Relaxed structures: YTa2N4

In YTa2N4, one N atom in 24 (next to 3 Ta and 2 Y) was replaced by B, O or As. All runs used one cell of 42 atoms, in which the atoms and the lattice relaxed.

YTa2N4 (Cmcm), relaxed in HSE06:
{"group": "Cmcm", "cell": {"a": 3.108, "b": 10.144, "c": 10.277}, "sites": [["N", "4a", 0, 0, 0], ["N", "4c", 0, 0.4441, 0.25], ["N", "8f", 0, 0.2689, 0.6117], ["Ta", "8f", 0, 0.3712, 0.0678], ["Y", "4c", 0, 0.1163, 0.25]]}

B substituting for N (next to 3 Ta and 2 Y) in YTa2N4 (Cmcm), 1 in 24, relaxed in r2SCAN:
42
Lattice="4.6846 5.1044 0.0115 -4.6846 5.1044 0.0115 0 0.0234 10.3531" pbc="T T T"
N 1.562 5.108 0.028
Ta 0.021 3.787 0.734
Ta 3.102 3.787 0.734
Ta -3.123 3.764 0.781
N -1.57 2.397 1.158
N 1.562 2.38 1.183
N 0.008 7.501 1.17
Y 0.005 1.167 2.577
N -3.123 4.536 2.567
N 0.008 4.536 2.584
N 3.115 4.536 2.584
Y -1.566 6.272 2.588
Y 1.562 6.295 2.659
N -1.518 2.376 3.986
N 1.562 2.382 4.035
N -0.043 7.48 3.997
Ta -0.046 3.766 4.474
Ta 3.169 3.766 4.474
Ta -3.123 3.753 4.558
N -1.531 5.121 5.131
N 4.654 5.121 5.131
N 1.562 5.096 5.181
Ta -3.123 6.367 5.845
Ta 0.01 6.499 5.9
Ta 3.113 6.499 5.9
N -0.006 2.743 6.328
N -1.555 7.848 6.34
B 1.562 7.833 6.444
Y 1.562 3.926 7.683
Y -1.533 3.993 7.839
N -3.123 5.749 7.776
N 0.01 5.689 7.811
N 3.113 5.689 7.811
Y -0.029 9.097 7.85
N 0.027 2.739 9.215
N -1.588 7.843 9.227
N 1.562 7.841 9.179
Ta 0.048 6.431 9.632
Ta 3.075 6.431 9.632
Ta -3.123 6.495 9.629
N -4.652 5.123 10.361
N -1.594 5.123 10.361

B substituting for N (next to 3 Ta and 2 Y) in YTa2N4 (Cmcm), 1 in 24, relaxed in PBEsol:
42
Lattice="4.6584 5.0807 0.0127 -4.6584 5.0807 0.0127 0 0.0259 10.2713" pbc="T T T"
N 1.553 5.088 0.027
Ta -0.001 3.759 0.72
Ta 3.106 3.759 0.72
Ta -3.106 3.766 0.75
N -1.55 2.375 1.167
N 1.553 2.367 1.179
N -0.003 7.456 1.179
Y 0.004 1.156 2.566
N -3.106 4.509 2.551
N 0.009 4.522 2.57
N 3.097 4.522 2.57
Y -1.557 6.237 2.579
Y 1.553 6.269 2.596
N -1.521 2.374 3.944
N 1.553 2.372 3.975
N -0.032 7.454 3.956
Ta -0.018 3.751 4.437
Ta 3.124 3.751 4.437
Ta -3.106 3.715 4.521
N -1.549 5.094 5.103
N 1.553 5.077 5.14
N 4.654 5.094 5.103
Ta -3.106 6.376 5.831
Ta 0.009 6.442 5.841
Ta 3.097 6.442 5.841
N 0.014 2.728 6.296
N -1.567 7.809 6.309
B 1.553 7.789 6.429
Y 1.553 3.92 7.674
N -3.106 5.714 7.727
N 0.014 5.67 7.741
N 3.092 5.67 7.741
Y -1.518 3.983 7.755
Y -0.035 9.063 7.768
N 0.014 2.74 9.126
N -1.567 7.821 9.138
N 1.553 7.815 9.086
Ta -3.106 6.445 9.586
Ta 0.029 6.419 9.562
Ta 3.077 6.419 9.562
N -4.651 5.105 10.282
N -1.56 5.105 10.282

B substituting for N (next to 3 Ta and 2 Y) in YTa2N4 (Cmcm), 1 in 24, relaxed in HSE06:
42
Lattice="4.6721 5.0913 0.0111 -4.6721 5.0913 0.0111 0 0.0226 10.3222" pbc="T T T"
N 1.557 5.095 0.028
Ta 0.029 3.782 0.731
Ta 3.086 3.782 0.731
Ta -3.115 3.744 0.781
N -1.57 2.39 1.153
N 1.557 2.371 1.181
N 0.013 7.481 1.164
Y 0.005 1.161 2.563
N -3.115 4.523 2.561
N 0.008 4.524 2.574
N 3.107 4.524 2.574
Y -1.563 6.252 2.574
Y 1.557 6.274 2.665
N -1.509 2.363 3.972
N 1.557 2.373 4.025
N -0.048 7.454 3.983
Ta -3.115 3.748 4.546
Ta -0.054 3.752 4.463
Ta 3.168 3.752 4.463
N -1.518 5.107 5.116
N 4.633 5.107 5.116
N 1.557 5.082 5.162
Ta -3.115 6.342 5.818
Ta 0.01 6.488 5.883
Ta 3.105 6.488 5.883
N -0.012 2.739 6.309
N -1.546 7.83 6.32
B 1.557 7.815 6.43
Y 1.557 3.916 7.648
Y -1.529 3.988 7.82
N -3.115 5.737 7.751
N 0.011 5.673 7.79
N 3.103 5.673 7.79
Y -0.029 9.08 7.831
N 1.557 7.825 9.147
N 0.03 2.733 9.189
N -1.588 7.825 9.2
Ta 0.054 6.413 9.603
Ta 3.061 6.413 9.603
Ta -3.115 6.484 9.597
N -4.635 5.109 10.329
N -1.595 5.109 10.329

O substituting for N (next to 3 Ta and 2 Y) in YTa2N4 (Cmcm), 1 in 24, relaxed in r2SCAN:
42
Lattice="4.6835 5.078 -0.0006 -4.6835 5.078 -0.0006 0 -0.0011 10.3202" pbc="T T T"
N 1.561 5.081 0.004
Ta -3.122 3.758 0.652
Ta 0.007 3.778 0.695
Ta 3.116 3.778 0.695
N -1.568 2.359 1.155
N 1.561 2.354 1.155
N 0.006 7.437 1.155
Y -0.006 1.207 2.577
N -3.122 4.517 2.59
N -0.009 4.501 2.582
N 3.131 4.5 2.582
Y -1.555 6.285 2.576
Y 1.561 6.254 2.582
N -1.595 2.363 4.036
N 1.561 2.351 4
N 0.034 7.441 4.035
Ta -3.122 3.805 4.387
Ta 0.031 3.775 4.462
Ta 3.091 3.775 4.462
N -1.569 5.065 5.169
N 1.561 5.094 5.164
N 0.008 10.143 5.168
Ta -0.083 6.328 5.836
Ta 3.206 6.328 5.836
Ta -3.122 6.39 5.88
N 0.002 2.715 6.32
N -1.563 7.793 6.32
O 1.561 7.835 6.337
Y 1.561 3.903 7.734
N -3.122 5.623 7.739
N 0.006 5.669 7.731
N 3.116 5.669 7.731
Y -1.552 3.881 7.759
Y -0.009 8.959 7.758
N 0.005 2.722 9.16
N -1.566 7.8 9.159
N 1.561 7.812 9.163
Ta -3.122 6.39 9.614
Ta -0.012 6.373 9.636
Ta 3.135 6.373 9.636
N -1.562 5.075 10.313
N 0.001 10.153 10.312

O substituting for N (next to 3 Ta and 2 Y) in YTa2N4 (Cmcm), 1 in 24, relaxed in PBEsol:
42
Lattice="4.6547 5.0542 -0.0011 -4.6547 5.0542 -0.0011 0 -0.0023 10.2668" pbc="T T T"
N 1.552 5.057 0.005
Ta -3.103 3.736 0.655
Ta 0.007 3.755 0.692
Ta 3.096 3.755 0.692
N 1.552 2.345 1.167
N -1.558 2.35 1.166
N 0.007 7.405 1.165
Y -0.006 1.194 2.565
N -3.103 4.495 2.569
N -0.009 4.477 2.568
N 3.113 4.477 2.568
Y -1.546 6.248 2.564
Y 1.552 6.217 2.571
N 1.552 2.34 3.964
N -1.582 2.351 3.997
N 0.03 7.405 3.996
Ta -3.103 3.786 4.37
Ta 0.027 3.751 4.443
Ta 3.077 3.751 4.443
N -1.557 5.041 5.139
N 1.552 5.068 5.136
N 0.006 10.095 5.138
Ta -0.076 6.305 5.805
Ta 3.179 6.305 5.805
Ta -3.103 6.359 5.839
N -0.001 2.702 6.303
N -1.551 7.756 6.302
O 1.552 7.795 6.311
Y -1.541 3.872 7.723
Y 1.552 3.884 7.688
N -3.103 5.6 7.698
N 0.008 5.642 7.691
N 3.095 5.642 7.691
Y -0.01 8.926 7.722
N 0.005 2.705 9.096
N -1.556 7.759 9.095
N 1.552 7.769 9.096
Ta -0.007 6.349 9.585
Ta 3.11 6.349 9.585
Ta -3.103 6.364 9.563
N -1.553 5.049 10.257
N 0.001 10.103 10.256

O substituting for N (next to 3 Ta and 2 Y) in YTa2N4 (Cmcm), 1 in 24, relaxed in HSE06:
42
Lattice="4.6692 5.0687 -0.0001 -4.6692 5.0687 -0.0001 0 -0.0001 10.2832" pbc="T T T"
N 1.556 5.073 0.006
Ta -3.113 3.751 0.647
Ta 0.006 3.771 0.689
Ta 3.107 3.771 0.689
N -1.563 2.346 1.149
N 0.006 7.414 1.149
N 1.556 2.339 1.15
Y -0.006 1.202 2.568
N -3.113 4.511 2.582
N -0.009 4.494 2.572
N 3.122 4.494 2.572
Y 1.556 6.238 2.57
Y -1.55 6.271 2.568
N 1.556 2.339 3.988
N -1.591 2.352 4.023
N 0.034 7.421 4.023
Ta -3.113 3.796 4.372
Ta 0.035 3.769 4.446
Ta 3.077 3.769 4.446
N -1.565 5.054 5.149
N 1.556 5.088 5.149
N 0.008 10.123 5.148
Ta -0.087 6.319 5.814
Ta 3.2 6.319 5.814
Ta -3.113 6.377 5.861
N 0.001 2.719 6.297
N -1.557 7.788 6.296
O 1.556 7.828 6.313
Y -1.546 3.878 7.735
Y 1.556 3.9 7.704
N -3.113 5.61 7.712
N 0.005 5.658 7.705
N 3.108 5.658 7.705
Y -0.01 8.947 7.735
N 0.006 2.727 9.129
N -1.562 7.796 9.129
N 1.556 7.807 9.132
Ta -3.113 6.379 9.586
Ta -0.013 6.36 9.606
Ta 3.125 6.36 9.606
N -1.557 5.066 10.275
N 0.001 10.134 10.275

As substituting for N (next to 3 Ta and 2 Y) in YTa2N4 (Cmcm), 1 in 24, relaxed in r2SCAN:
42
Lattice="4.7284 5.1163 0.0181 -4.7284 5.1163 0.0181 0 0.0369 10.4673" pbc="T T T"
N 1.576 5.146 0.104
Ta -3.152 3.794 0.699
Ta 0.016 3.793 0.752
Ta 3.137 3.793 0.752
N -1.564 2.378 1.172
N 1.576 2.392 1.192
N -0.012 7.494 1.19
N -3.152 4.643 2.525
Y -0.013 1.222 2.632
N -0.005 4.527 2.625
N 3.158 4.527 2.625
Y 1.576 6.254 2.601
Y -1.563 6.338 2.65
N -1.611 2.367 4.04
N 1.576 2.371 4.061
N 0.035 7.484 4.058
Ta -3.152 3.777 4.283
Ta 0.017 3.801 4.526
Ta 3.135 3.801 4.526
N -4.724 5.13 5.086
N -1.58 5.13 5.086
N 1.576 5.081 5.259
Ta -3.152 6.369 5.899
Ta -0.14 6.383 5.955
Ta 3.292 6.383 5.955
N 0.024 2.705 6.355
N -1.6 7.822 6.373
As 1.576 8.026 6.63
Y 1.576 3.876 7.733
N 0.033 5.732 7.89
N 3.119 5.732 7.89
N -3.152 5.824 7.904
Y -1.485 4.096 8.174
Y -0.091 9.212 8.192
N 0.029 2.783 9.343
N -1.605 7.9 9.361
N 1.576 7.883 9.395
Ta -3.152 6.513 9.777
Ta 0.03 6.46 9.817
Ta 3.123 6.46 9.817
N -1.563 5.138 10.452
N -0.013 10.254 10.47

As substituting for N (next to 3 Ta and 2 Y) in YTa2N4 (Cmcm), 1 in 24, relaxed in PBEsol:
42
Lattice="4.698 5.0911 0.022 -4.698 5.0911 0.022 0 0.0449 10.405" pbc="T T T"
N 1.566 5.122 0.106
Ta -3.132 3.763 0.698
Ta 0.013 3.773 0.747
Ta 3.119 3.773 0.747
N -1.56 2.372 1.184
N 1.566 2.379 1.204
N -0.006 7.463 1.206
N -3.132 4.619 2.515
Y -0.013 1.21 2.614
N -0.007 4.507 2.614
N 3.139 4.507 2.614
Y 1.566 6.223 2.595
Y -1.553 6.301 2.636
N -1.595 2.353 4.005
N 1.566 2.361 4.022
N 0.029 7.445 4.027
Ta -3.132 3.767 4.271
Ta 0.017 3.772 4.499
Ta 3.115 3.772 4.499
N -1.574 5.099 5.065
N 0.008 10.19 5.087
N 1.566 5.061 5.231
Ta -3.132 6.343 5.879
Ta -0.133 6.355 5.905
Ta 3.265 6.355 5.905
N 0.024 2.697 6.338
N -1.59 7.788 6.36
As 1.566 7.985 6.624
Y 1.566 3.866 7.689
N 0.044 5.724 7.848
N 3.088 5.724 7.848
N -3.132 5.802 7.861
Y -1.471 4.101 8.13
Y -0.095 9.192 8.152
N 0.028 2.777 9.275
N -1.594 7.868 9.297
N 1.566 7.856 9.312
Ta -3.132 6.491 9.737
Ta 0.03 6.442 9.757
Ta 3.102 6.442 9.757
N -1.554 5.122 10.397
N 4.686 5.122 10.397

As substituting for N (next to 3 Ta and 2 Y) in YTa2N4 (Cmcm), 1 in 24, relaxed in HSE06:
42
Lattice="4.7172 5.1037 0.0201 -4.7172 5.1037 0.0201 0 0.0411 10.4281" pbc="T T T"
N 1.572 5.133 0.103
Ta -3.145 3.788 0.695
Ta 0.017 3.787 0.746
Ta 3.128 3.787 0.746
N -1.561 2.362 1.167
N 1.572 2.381 1.186
N -0.011 7.466 1.187
N -3.145 4.637 2.516
Y -0.014 1.218 2.622
N -0.007 4.516 2.616
N 3.152 4.516 2.616
Y 1.572 6.233 2.59
Y -1.559 6.321 2.642
N -1.611 2.355 4.027
N 1.572 2.357 4.049
N 0.039 7.459 4.047
Ta -3.145 3.763 4.265
Ta 0.016 3.792 4.516
Ta 3.129 3.792 4.516
N -1.575 5.116 5.072
N 0.002 10.219 5.092
N 1.572 5.073 5.243
Ta -3.145 6.352 5.868
Ta -0.136 6.369 5.933
Ta 3.28 6.369 5.933
N 0.023 2.704 6.326
N -1.595 7.808 6.346
As 1.572 8.018 6.613
Y 1.572 3.866 7.71
N 0.037 5.72 7.862
N 3.108 5.72 7.862
N -3.145 5.82 7.884
Y -1.482 4.097 8.146
Y -0.091 9.201 8.166
N 0.025 2.79 9.312
N -1.597 7.894 9.332
N 1.572 7.88 9.365
Ta -3.145 6.492 9.751
Ta 0.029 6.453 9.786
Ta 3.115 6.453 9.786
N -1.556 5.132 10.415
N 4.701 5.132 10.415
